Relaxed structures: Ga4Al2N3As3

Biaxial strain was applied to Ga4Al2N3As3 in the (0001) plane. Positive strain is tensile. Indices refer to the conventional cell of the ordered crystal (P3m1). The atoms and the rest of the lattice relaxed, so that the only stress is the imposed one.

Ga4Al2N3As3 (P3m1), -1% biaxial strain in the (0001) plane, relaxed in r2SCAN (VASP):
{"group": "P3m1", "cell": {"a": 3.563, "c": 17.63}, "sites": [["Al", "1a", 0, 0, 0.5482], ["Al", "1a", 0, 0, 0.8182], ["As", "1a", 0, 0, 0.29], ["As", "1b", "1/3", "2/3", 0.0929], ["As", "1b", "1/3", "2/3", 0.4864], ["Ga", "1a", 0, 0, 0.1534], ["Ga", "1b", "1/3", "2/3", 0.3508], ["Ga", "1b", "1/3", "2/3", 0.6836], ["Ga", "1b", "1/3", "2/3", 0.953], ["N", "1a", 0, 0, 0.655], ["N", "1a", 0, 0, 0.9246], ["N", "1b", "1/3", "2/3", 0.7937]]}

Ga4Al2N3As3 (P3m1), -1% biaxial strain in the (0001) plane, relaxed in PBEsol (VASP):
{"group": "P3m1", "cell": {"a": 3.552, "c": 17.68}, "sites": [["Al", "1a", 0, 0, 0.5501], ["Al", "1a", 0, 0, 0.8174], ["As", "1a", 0, 0, 0.2896], ["As", "1b", "1/3", "2/3", 0.0914], ["As", "1b", "1/3", "2/3", 0.4865], ["Ga", "1a", 0, 0, 0.1533], ["Ga", "1b", "1/3", "2/3", 0.3514], ["Ga", "1b", "1/3", "2/3", 0.6841], ["Ga", "1b", "1/3", "2/3", 0.9512], ["N", "1a", 0, 0, 0.6568], ["N", "1a", 0, 0, 0.9242], ["N", "1b", "1/3", "2/3", 0.794]]}

Ga4Al2N3As3 (P3m1), -1% biaxial strain in the (0001) plane, relaxed in LDA (CP2K):
{"group": "P3m1", "cell": {"a": 3.526, "c": 17.552}, "sites": [["Al", "1a", 0, 0, 0.5491], ["Al", "1a", 0, 0, 0.8178], ["As", "1a", 0, 0, 0.2899], ["As", "1b", "1/3", "2/3", 0.092], ["As", "1b", "1/3", "2/3", 0.4868], ["Ga", "1a", 0, 0, 0.1536], ["Ga", "1b", "1/3", "2/3", 0.3515], ["Ga", "1b", "1/3", "2/3", 0.6834], ["Ga", "1b", "1/3", "2/3", 0.952], ["N", "1a", 0, 0, 0.6556], ["N", "1a", 0, 0, 0.9244], ["N", "1b", "1/3", "2/3", 0.7937]]}

Ga4Al2N3As3 (P3m1), -2% biaxial strain in the (0001) plane, relaxed in r2SCAN (VASP):
{"group": "P3m1", "cell": {"a": 3.527, "c": 17.74}, "sites": [["Al", "1a", 0, 0, 0.5484], ["Al", "1a", 0, 0, 0.8186], ["As", "1a", 0, 0, 0.2897], ["As", "1b", "1/3", "2/3", 0.0926], ["As", "1b", "1/3", "2/3", 0.4858], ["Ga", "1a", 0, 0, 0.1542], ["Ga", "1b", "1/3", "2/3", 0.3514], ["Ga", "1b", "1/3", "2/3", 0.6837], ["Ga", "1b", "1/3", "2/3", 0.9535], ["N", "1a", 0, 0, 0.6544], ["N", "1a", 0, 0, 0.9246], ["N", "1b", "1/3", "2/3", 0.7934]]}

Ga4Al2N3As3 (P3m1), -2% biaxial strain in the (0001) plane, relaxed in PBEsol (VASP):
{"group": "P3m1", "cell": {"a": 3.516, "c": 17.815}, "sites": [["Al", "1a", 0, 0, 0.5505], ["Al", "1a", 0, 0, 0.8179], ["As", "1a", 0, 0, 0.2891], ["As", "1b", "1/3", "2/3", 0.0909], ["As", "1b", "1/3", "2/3", 0.4857], ["Ga", "1a", 0, 0, 0.154], ["Ga", "1b", "1/3", "2/3", 0.3519], ["Ga", "1b", "1/3", "2/3", 0.6842], ["Ga", "1b", "1/3", "2/3", 0.9516], ["N", "1a", 0, 0, 0.6562], ["N", "1a", 0, 0, 0.9242], ["N", "1b", "1/3", "2/3", 0.7936]]}

Ga4Al2N3As3 (P3m1), -2% biaxial strain in the (0001) plane, relaxed in LDA (CP2K):
{"group": "P3m1", "cell": {"a": 3.491, "c": 17.682}, "sites": [["Al", "1a", 0, 0, 0.5495], ["Al", "1a", 0, 0, 0.8182], ["As", "1a", 0, 0, 0.2895], ["As", "1b", "1/3", "2/3", 0.0915], ["As", "1b", "1/3", "2/3", 0.4862], ["Ga", "1a", 0, 0, 0.1542], ["Ga", "1b", "1/3", "2/3", 0.3522], ["Ga", "1b", "1/3", "2/3", 0.6836], ["Ga", "1b", "1/3", "2/3", 0.9524], ["N", "1a", 0, 0, 0.6551], ["N", "1a", 0, 0, 0.9243], ["N", "1b", "1/3", "2/3", 0.7934]]}

Ga4Al2N3As3 (P3m1), -3% biaxial strain in the (0001) plane, relaxed in r2SCAN (VASP):
{"group": "P3m1", "cell": {"a": 3.491, "c": 17.851}, "sites": [["Al", "1a", 0, 0, 0.5485], ["Al", "1a", 0, 0, 0.819], ["As", "1a", 0, 0, 0.2891], ["As", "1b", "1/3", "2/3", 0.0922], ["As", "1b", "1/3", "2/3", 0.485], ["Ga", "1a", 0, 0, 0.1547], ["Ga", "1b", "1/3", "2/3", 0.3518], ["Ga", "1b", "1/3", "2/3", 0.6838], ["Ga", "1b", "1/3", "2/3", 0.9542], ["N", "1a", 0, 0, 0.6538], ["N", "1a", 0, 0, 0.9246], ["N", "1b", "1/3", "2/3", 0.7931]]}

Ga4Al2N3As3 (P3m1), -3% biaxial strain in the (0001) plane, relaxed in PBEsol (VASP):
{"group": "P3m1", "cell": {"a": 3.48, "c": 17.97}, "sites": [["Al", "1a", 0, 0, 0.5514], ["Al", "1a", 0, 0, 0.8183], ["As", "1a", 0, 0, 0.2884], ["As", "1b", "1/3", "2/3", 0.0901], ["As", "1b", "1/3", "2/3", 0.4853], ["Ga", "1a", 0, 0, 0.1545], ["Ga", "1b", "1/3", "2/3", 0.3526], ["Ga", "1b", "1/3", "2/3", 0.6846], ["Ga", "1b", "1/3", "2/3", 0.9517], ["N", "1a", 0, 0, 0.656], ["N", "1a", 0, 0, 0.9239], ["N", "1b", "1/3", "2/3", 0.7933]]}

Ga4Al2N3As3 (P3m1), -3% biaxial strain in the (0001) plane, relaxed in LDA (CP2K):
{"group": "P3m1", "cell": {"a": 3.455, "c": 17.83}, "sites": [["Al", "1a", 0, 0, 0.5503], ["Al", "1a", 0, 0, 0.8186], ["As", "1a", 0, 0, 0.2889], ["As", "1b", "1/3", "2/3", 0.0907], ["As", "1b", "1/3", "2/3", 0.4857], ["Ga", "1a", 0, 0, 0.1548], ["Ga", "1b", "1/3", "2/3", 0.3528], ["Ga", "1b", "1/3", "2/3", 0.6839], ["Ga", "1b", "1/3", "2/3", 0.9525], ["N", "1a", 0, 0, 0.6548], ["N", "1a", 0, 0, 0.924], ["N", "1b", "1/3", "2/3", 0.7931]]}

Ga4Al2N3As3 (P3m1), -3% biaxial strain in the (0001) plane, other dimensions held, relaxed in r2SCAN (VASP):
{"group": "P3m1", "cell": {"a": 3.491, "c": 17.514}, "sites": [["Al", "1a", 0, 0, 0.5487], ["Al", "1a", 0, 0, 0.8183], ["As", "1a", 0, 0, 0.2892], ["As", "1b", "1/3", "2/3", 0.0918], ["As", "1b", "1/3", "2/3", 0.4856], ["Ga", "1a", 0, 0, 0.1541], ["Ga", "1b", "1/3", "2/3", 0.3515], ["Ga", "1b", "1/3", "2/3", 0.6835], ["Ga", "1b", "1/3", "2/3", 0.9532], ["N", "1a", 0, 0, 0.6553], ["N", "1a", 0, 0, 0.925], ["N", "1b", "1/3", "2/3", 0.7939]]}

Ga4Al2N3As3 (P3m1), -3% biaxial strain in the (0001) plane, other dimensions held, relaxed in PBEsol (VASP):
{"group": "P3m1", "cell": {"a": 3.48, "c": 17.554}, "sites": [["Al", "1a", 0, 0, 0.5512], ["Al", "1a", 0, 0, 0.8173], ["As", "1a", 0, 0, 0.2885], ["As", "1b", "1/3", "2/3", 0.0899], ["As", "1b", "1/3", "2/3", 0.4858], ["Ga", "1a", 0, 0, 0.1537], ["Ga", "1b", "1/3", "2/3", 0.3521], ["Ga", "1b", "1/3", "2/3", 0.6841], ["Ga", "1b", "1/3", "2/3", 0.9509], ["N", "1a", 0, 0, 0.6576], ["N", "1a", 0, 0, 0.9244], ["N", "1b", "1/3", "2/3", 0.7944]]}

Ga4Al2N3As3 (P3m1), -3% biaxial strain in the (0001) plane, other dimensions held, relaxed in LDA (CP2K):
{"group": "P3m1", "cell": {"a": 3.455, "c": 17.433}, "sites": [["Al", "1a", 0, 0, 0.55], ["Al", "1a", 0, 0, 0.8178], ["As", "1a", 0, 0, 0.2889], ["As", "1b", "1/3", "2/3", 0.0906], ["As", "1b", "1/3", "2/3", 0.4862], ["Ga", "1a", 0, 0, 0.154], ["Ga", "1b", "1/3", "2/3", 0.3523], ["Ga", "1b", "1/3", "2/3", 0.6834], ["Ga", "1b", "1/3", "2/3", 0.9519], ["N", "1a", 0, 0, 0.6562], ["N", "1a", 0, 0, 0.9246], ["N", "1b", "1/3", "2/3", 0.7941]]}
